Relaxed structures: CaRhCoP2

Films of CaRhCoP2 with (100) faces were cut to different thicknesses. Each has the bulk's composition, and bare surfaces. The in-plane lattice was held at the bulk's, and all atoms relaxed.

The (100) surface of CaRhCoP2 (I-4m2), 3.9 Å film, spin-polarized, relaxed in PBEsol:
10
Lattice="3.8897 0 0 0 9.553 0 0 0 14.9464" pbc="T T F"
Rh 0 7.364 6.338
P 1.945 8.501 6.314
Ca 1.945 4.544 6.458
P 1.945 1.28 6.693
Co 0 2.193 7.007
Co 1.945 6.969 7.939
P 0 6.056 8.254
Ca 0 9.321 8.489
Rh 1.945 2.588 8.608
P 0 3.725 8.633

The (100) surface of CaRhCoP2 (I-4m2), 5.8 Å film, spin-polarized, relaxed in PBEsol:
15
Lattice="3.8897 0 0 0 9.553 0 0 0 16.8929" pbc="T T F"
P 1.945 1.754 6.176
Ca 1.945 4.744 6.164
P 1.945 8.086 6.467
Rh 0 7.075 6.633
Co 0 2.42 6.66
Rh 1.945 2.455 8.446
P 0 3.576 8.446
P 0 5.813 8.446
Co 1.945 6.897 8.446
Ca 0 9.529 8.446
Co 0 2.42 10.233
Rh 0 7.075 10.26
P 1.945 8.086 10.426
P 1.945 1.754 10.717
Ca 1.945 4.744 10.728

The (100) surface of CaRhCoP2 (I-4m2), 7.8 Å film, spin-polarized, relaxed in PBEsol:
20
Lattice="3.8897 0 0 0 9.553 0 0 0 18.8393" pbc="T T F"
Ca 1.945 4.793 6.15
P 1.945 1.901 6.165
P 1.945 7.9 6.326
Co 0 2.583 6.716
Rh 0 6.944 6.66
Ca 0 0.001 7.937
Rh 1.945 2.457 8.483
Co 1.945 6.969 8.487
P 0 3.599 8.619
P 0 5.841 8.574
P 1.945 8.376 10.221
P 1.945 1.065 10.265
Co 0 2.193 10.352
Rh 0 7.234 10.356
Ca 1.945 4.778 10.902
Co 1.945 7.359 12.123
Rh 1.945 2.168 12.18
P 0 3.123 12.514
Ca 0 0.017 12.689
P 0 6.677 12.674
